Orthorhombic BaMnF4 from first principles

The starting structure is Materials Project mp-556850.

Method
VASP relaxed the atoms and the lattice in PBE+U, with PBE PAW potentials (F, Mn_pv, Ba_sv_GW), a 520 eV cutoff, Gaussian smearing of 0.05 eV, U = 3.9 eV on Mn d and 4×3×3 k-points along the computed cell's own vectors. r2SCAN was run once at that geometry, with no U, from the same starting spins. The spins are collinear and spin–orbit coupling is left out, so no moment has an orbital part. An atom's moment is the part within a sphere round it, so the atoms' moments needn't add up to the cell's. In a test, such moments on V to Ni lay typically 0.2 to 0.4 μB from measured ordered moments. In a test, a search of spin orders like the one below ended with antiparallel spins for three in four known antiferromagnets, and with parallel ones for seven in eight ferromagnets.

Computing times, on virtual CPUs of a shared server
Method | k-points | Work | Runs | Total CPU time
PBE+U (VASP) | 4×3×3 | 1 cell of 24 atoms, relaxed | 8 | 7 h
r2SCAN (VASP) | 4×3×3 | 1 cell of 24 atoms, fixed geometry | 1 | 1.8 h
A total includes any relaxation, mostly from another method's geometry, and further runs for band edges, spin states, other properties or references, whose cells and meshes can differ.

The PBE+U formation energy is against the pure elements, each relaxed by the same method but with no U on Mn. It includes the fitted corrections of Wang et al. (2021) that the Materials Project uses: −0.462 eV for each F and −1.668 eV for each Mn. In a test on known compounds, such values lay typically 0.05 eV per atom from measured enthalpies, and over 0.18 in one case of ten. It doesn't show whether the crystal is stable against other compounds.

Structure
The crystal is orthorhombic (Cmc21). Its 24-atom cell in fractional coordinates:
a, b, c = 6.05, 8.031, 8.53 Å; α, β, γ = 74.6°, 90°, 90°
F 0.4763 0.1679 0.458
F 0.9763 0.8321 0.042
F 0.1584 0.0752 0.2312
F 0.6584 0.9248 0.2688
F 0.8066 0.5973 0.3507
F 0.3066 0.4027 0.1493
F 0.2828 0.6702 0.3325
F 0.7828 0.3298 0.1675
F 0.4763 0.1679 0.958
F 0.9763 0.8321 0.542
F 0.1584 0.0752 0.7312
F 0.6584 0.9248 0.7688
F 0.8066 0.5973 0.8507
F 0.3066 0.4027 0.6493
F 0.2828 0.6702 0.8325
F 0.7828 0.3298 0.6675
Mn 0.5027 0.1669 0.2083
Mn 0.0027 0.8331 0.2917
Mn 0.5027 0.1669 0.7083
Mn 0.0027 0.8331 0.7917
Ba 0.0536 0.3188 0.4203
Ba 0.5536 0.6812 0.0797
Ba 0.0536 0.3188 0.9203
Ba 0.5536 0.6812 0.5797

Spin moments in μB, in the same order of atoms:
PBE+U: 0.00 0.00 0.00 0.00 −0.02 0.02 −0.02 0.02 0.00 0.00 0.00 0.00 0.02 −0.02 0.02 −0.02 4.66 −4.66 −4.66 4.66 0.00 0.00 0.00 0.00
r2SCAN: 0.00 0.00 −0.01 0.01 −0.02 0.02 −0.03 0.03 0.00 0.00 0.01 −0.01 0.02 −0.02 0.03 −0.03 4.60 −4.60 −4.60 4.60 0.00 0.00 0.00 0.00

Results
Property | Method and value
Net spin moment of the 24-atom cell | PBE+U gives 0.00 μB, r2SCAN gives 0.00 μB
Formation energy | PBE+U gives −3.591 eV/atom
Volume | PBE+U gives 16.65 Å³ per atom

In PBE+U the state given has antiparallel spins that cancel, and a gap at the computed k-points. Its spins started with sizes of 5 μB on Mn. The cell was doubled to hold this order. The crystal was first relaxed from a start with parallel spins, and two other patterns of signs were then tried at that geometry. The lower lay 12 meV per atom of Mn below the first state, so it was relaxed in its turn and is the one given. The first had parallel spins, with a net moment of 20.00 μB for this cell. An order that wasn't tried may lie lower. The relaxation kept the symmetry of the atoms and their starting spins. Any distortions of under 0.02 Å were then averaged out.

Experiment
The measured lattice constant a is 4.2202 Å at 255 K (Posse et al., 2009; one of 2 reports), while PBE+U gives 4.265 Å. The measured lattice constant b is 15.1002 Å at 255 K (Posse et al., 2009; one of 2 reports), while PBE+U gives 15.484 Å. The measured lattice constant c is 6.0001 Å at 255 K (Posse et al., 2009; one of 2 reports), while PBE+U gives 6.050 Å. The measured ordered moment of Mn is 4.8 μB (Cox et al., 1979; it includes the orbital moment), while PBE+U gives 4.66 μB.